CsIrTe2 (P-3m1)

This crystal was derived from KIrS2 (P-3m1) by replacing K by Cs, then replacing S by Te.

How was it computed?
r2SCAN: meta-GGA DFT (our DFT code), gave the structure
HSE06: hybrid DFT (our DFT code), relaxed for itself
PBEsol: plane-wave DFT (our DFT code), relaxed for itself
RPA@r2SCAN: random-phase approximation (VASP), at the r2SCAN geometry

Computing times, on virtual CPUs of a shared AMD EPYC server
Method | k-points | One run
r2SCAN (our DFT code) | 10×10×4 | 31 s on 1 CPU
PBEsol (our DFT code) | 10×10×4 | 25 s on 1 CPU
r2SCAN+D3(BJ)-ATM (our DFT code) | 10×10×4 | 18 s on 1 CPU
RS-DDH (our DFT code) | 6×6×3 | 33 s on 2 CPUs
HSE06 (our DFT code) | 4×4×2 | 24 s on 1 CPU
RPA@r2SCAN (VASP) | n/a | not given
One run is the wall time to compute the 4-atom cell from scratch, at fixed geometry with those k-points, plus any analysis of its bands, orbitals and charges, which differs between methods. One run of RS-DDH (our DFT code) leaves out the run for its permittivity. Semilocal runs correct the energies, forces and stresses of HSE06 (our DFT code) for a coarse k-mesh, and a single run's time leaves them out. The RPA's time for a cell covers about twenty starts of its program, on the primitive cell and several k-meshes, which count as one run.

Spin-orbit coupling is left out of the properties listed below, though the crystal holds Ir and Te. The RPA's numerical error is about 5 meV per atom in a crystal with a clear gap and 15 in one without, or at times three times that, so it doesn't resolve smaller differences. The HSE06 k-mesh is coarse, which can put its gap about 0.05 eV off.

Where are the atoms?
The crystal is trigonal (P-3m1). Its primitive cell in POSCAR format:
CsIrTe2
1.0
4.1413 0 0
-2.0707 3.5865 0
0 0 8.4059
Te Cs Ir
2 1 1
Direct
0.3333 0.6667 0.3486
0.6667 0.3333 0.6514
0 0 0
0 0 0.5

What is known of its stability?
At 0 K, r2SCAN finds no imaginary vibration at the zone centre.

What does the calculation predict?
Property | r2SCAN | HSE06 | PBEsol | RPA@r2SCAN
Band gap (eV) | 1.15 | 1.66 | 0.85 | n/a
Formation energy (eV/atom) | −0.627 | −0.678 | −0.511 | −0.632
Volume per atom (Å³) | 31.21 | 30.87 | 30.22 | n/a
Mean static permittivity | 12.6 | n/a | n/a | n/a
Bulk modulus (GPa) | n/a | 50 | 51 | n/a
Harmonic-mean electron mass (m_e) | n/a | 0.345 | 0.327 | n/a

In r2SCAN the gap is indirect; the valence edge is mainly Te p and Ir d.